Orthorhombic MgLa2Co2 from first principles

The starting structure is a calculated one from the Alexandria database (agm005838351).

VASP relaxed the cell in PBEsol, with PBE PAW potentials (Mg, Co, La), a 450 eV cutoff, Gaussian smearing of 0.1 eV. That geometry also served for r2SCAN (VASP). A copy was also relaxed with the machine-learned potential SevenNet-l3i5.

Computing times, on virtual CPUs of a shared AMD EPYC server
Method | k-points | One run
PBEsol (VASP) | 10×10×9 | not given
r2SCAN (VASP) | 10×10×9 | not given
SevenNet-l3i5 | n/a | under 1 s on 1 CPU
PBEsol+DMFT (w2dynamics) | 10×8×10 | 8 min on 8 CPUs
One run is the wall time to compute the 5-atom cell from scratch, at fixed geometry with those k-points, plus any analysis of its bands, orbitals and charges, which differs between methods. DMFT's k-points and times are for primitive cells, which can have fewer atoms, and one run covers its bands and all the iterations of its loop.

The density of states is a broadened average over interpolated bands, and can be 20% or more from the value at the Fermi level itself. Bulk MgLa2Co2 was computed with parallel spins. At its relaxed geometry under PBEsol, one antiparallel start ends within 15 meV per magnetic atom, so the true order is left open.

Property | Method and value
Formation energy (eV/atom) | PBEsol gives −0.063, SevenNet-l3i5 gives −0.150
Spin moment per atom (μB) | PBEsol gives 0.28, r2SCAN gives 0.39
Volume per atom (Å³) | PBEsol gives 22.81, SevenNet-l3i5 gives 23.60
Bulk modulus (GPa) | SevenNet-l3i5 gives 44
Density of states at E_F (states/eV per atom) | PBEsol gives 1.19, r2SCAN gives 0.74

It has no band gap in PBEsol, and the states at the Fermi level are mainly Co d. Dynamical mean-field theory (PBEsol+DMFT in w2dynamics; U = 7.3 eV and J = 0.88 eV on Co d; no 4f states) describes the paramagnet at 600 K. Such results depend on U and J. The paramagnet is a Fermi liquid. It has a mass enhancement of 1.4 and no large unscreened d moment.

At 0 K, SevenNet-l3i5 finds no imaginary vibration in a supercell of 80 atoms.

Orthorhombic, Cmmm (No. 65), with a = 3.927 Å, b = 14.388 Å, c = 4.038 Å
Mg 2c (0, 1/2, 1/2)
Co 4j (0, 0.2876, 1/2)
La 4i (0, 0.1396, 0)